Relaxed structures: KAuCl4

A uniaxial stress strained KAuCl4 along [010]. Positive strain is tensile. The atoms and the rest of the lattice relaxed, so that the only stress is the imposed one.

KAuCl4 (P21/c), +0.8% uniaxial strain along [010], relaxed in r2SCAN (VASP):
{"group": "P2_1/c", "cell": {"a": 8.702, "b": 6.437, "c": 12.214, "beta": 96.15}, "sites": [["Au", "2a", 0, 0, 0], ["Au", "2b", 0.5, 0, 0], ["Cl", "4e", 0.007, 0.6518, 0.6709], ["Cl", "4e", 0.1715, 0.2479, 0.5692], ["Cl", "4e", 0.3722, 0.7064, 0.048], ["Cl", "4e", 0.4046, 0.5504, 0.3186], ["K", "4e", 0.2898, 0.0534, 0.3182]]}

KAuCl4 (P21/c), +0.8% uniaxial strain along [010], relaxed in PBEsol (VASP):
{"group": "P2_1/c", "cell": {"a": 8.748, "b": 6.385, "c": 12.079, "beta": 95.84}, "sites": [["Au", "2a", 0, 0, 0], ["Au", "2b", 0.5, 0, 0], ["Cl", "4e", 0.0027, 0.6439, 0.6734], ["Cl", "4e", 0.1724, 0.2496, 0.5671], ["Cl", "4e", 0.3736, 0.7061, 0.0497], ["Cl", "4e", 0.4081, 0.5544, 0.3178], ["K", "4e", 0.289, 0.055, 0.3176]]}

KAuCl4 (P21/c), +1.6% uniaxial strain along [010], relaxed in r2SCAN (VASP):
{"group": "P2_1/c", "cell": {"a": 8.667, "b": 6.488, "c": 12.199, "beta": 96.05}, "sites": [["Au", "2a", 0, 0, 0], ["Au", "2b", 0.5, 0, 0], ["Cl", "4e", 0.0073, 0.651, 0.6711], ["Cl", "4e", 0.1707, 0.2484, 0.5694], ["Cl", "4e", 0.373, 0.7073, 0.0478], ["Cl", "4e", 0.4043, 0.55, 0.3185], ["K", "4e", 0.2897, 0.0539, 0.3188]]}

KAuCl4 (P21/c), +1.6% uniaxial strain along [010], relaxed in PBEsol (VASP):
{"group": "P2_1/c", "cell": {"a": 8.717, "b": 6.436, "c": 12.063, "beta": 95.76}, "sites": [["Au", "2a", 0, 0, 0], ["Au", "2b", 0.5, 0, 0], ["Cl", "4e", 0.0027, 0.6433, 0.6735], ["Cl", "4e", 0.1718, 0.2496, 0.0674], ["Cl", "4e", 0.3745, 0.707, 0.0496], ["Cl", "4e", 0.4077, 0.554, 0.3177], ["K", "4e", 0.2889, 0.0552, 0.3182]]}

KAuCl4 (P21/c), +2.4% uniaxial strain along [010], relaxed in r2SCAN (VASP):
{"group": "P2_1/c", "cell": {"a": 8.635, "b": 6.539, "c": 12.181, "beta": 95.95}, "sites": [["Au", "2a", 0, 0, 0], ["Au", "2b", 0.5, 0, 0], ["Cl", "4e", 0.0078, 0.6503, 0.6712], ["Cl", "4e", 0.17, 0.249, 0.5695], ["Cl", "4e", 0.3739, 0.7081, 0.0475], ["Cl", "4e", 0.4038, 0.5488, 0.3183], ["K", "4e", 0.2895, 0.0543, 0.3194]]}

KAuCl4 (P21/c), +2.4% uniaxial strain along [010], relaxed in PBEsol (VASP):
{"group": "P2_1/c", "cell": {"a": 8.689, "b": 6.487, "c": 12.046, "beta": 95.67}, "sites": [["Au", "2a", 0, 0, 0], ["Au", "2b", 0.5, 0, 0], ["Cl", "4e", 0.0028, 0.6427, 0.6736], ["Cl", "4e", 0.1713, 0.2487, 0.0676], ["Cl", "4e", 0.3755, 0.708, 0.0494], ["Cl", "4e", 0.4074, 0.5535, 0.3175], ["K", "4e", 0.2889, 0.0555, 0.3187]]}

KAuCl4 (P21/c), +2.4% uniaxial strain along [010], other dimensions held, relaxed in r2SCAN (VASP):
{"group": "P2_1/c", "cell": {"a": 8.756, "b": 6.539, "c": 12.214, "beta": 96.2}, "sites": [["Au", "2a", 0, 0, 0], ["Au", "2b", 0.5, 0, 0], ["Cl", "4e", 0.0072, 0.6482, 0.6713], ["Cl", "4e", 0.171, 0.2483, 0.0684], ["Cl", "4e", 0.3748, 0.7087, 0.0473], ["Cl", "4e", 0.4058, 0.5495, 0.3184], ["K", "4e", 0.2893, 0.0559, 0.3189]]}

KAuCl4 (P21/c), +2.4% uniaxial strain along [010], other dimensions held, relaxed in PBEsol (VASP):
{"group": "P2_1/c", "cell": {"a": 8.783, "b": 6.487, "c": 12.095, "beta": 95.94}, "sites": [["Au", "2a", 0, 0, 0], ["Au", "2b", 0.5, 0, 0], ["Cl", "4e", 0.0026, 0.6413, 0.6733], ["Cl", "4e", 0.1721, 0.2464, 0.0669], ["Cl", "4e", 0.3769, 0.708, 0.049], ["Cl", "4e", 0.409, 0.5542, 0.3178], ["K", "4e", 0.2887, 0.0568, 0.3179]]}
